Relaxed structures: Al2O3

In Al2O3, every Al atom was replaced by Sc, Ga or In. Each began in the structure of Al2O3, and the atoms and the lattice relaxed within its symmetry.

Al2O3 (R3m), relaxed in PBEsol (VASP):
{"group": "R3m", "cell": {"a": 3.017, "c": 17.319}, "sites": [["Al", "3a", 0, 0, 0.3067], ["Al", "3a", 0, 0, 0.8071], ["O", "3a", 0, 0, 0.1935], ["O", "3a", 0, 0, 0.4179], ["O", "3a", 0, 0, 0.9718]]}

Ga2O3 (R3m), relaxed in PBEsol (VASP):
{"group": "R3m", "cell": {"a": 3.153, "c": 17.906}, "sites": [["Ga", "3a", 0, 0, 0.1929], ["Ga", "3a", 0, 0, 0.693], ["O", "3a", 0, 0, 0.0286], ["O", "3a", 0, 0, 0.5814], ["O", "3a", 0, 0, 0.8071]]}

In2O3 (R3m), relaxed in PBEsol (VASP):
{"group": "R3m", "cell": {"a": 3.515, "c": 18.866}, "sites": [["In", "3a", 0, 0, 0.3082], ["In", "3a", 0, 0, 0.8108], ["O", "3a", 0, 0, 0.1917], ["O", "3a", 0, 0, 0.4214], ["O", "3a", 0, 0, 0.965]]}

Ga2O3 (R3m), held on the lattice of Al2O3, relaxed in PBEsol (VASP):
{"group": "R3m", "cell": {"a": 3.017, "c": 17.32}, "sites": [["Ga", "3a", 0, 0, 0.193], ["Ga", "3a", 0, 0, 0.6932], ["O", "3a", 0, 0, 0.0286], ["O", "3a", 0, 0, 0.5819], ["O", "3a", 0, 0, 0.8063]]}
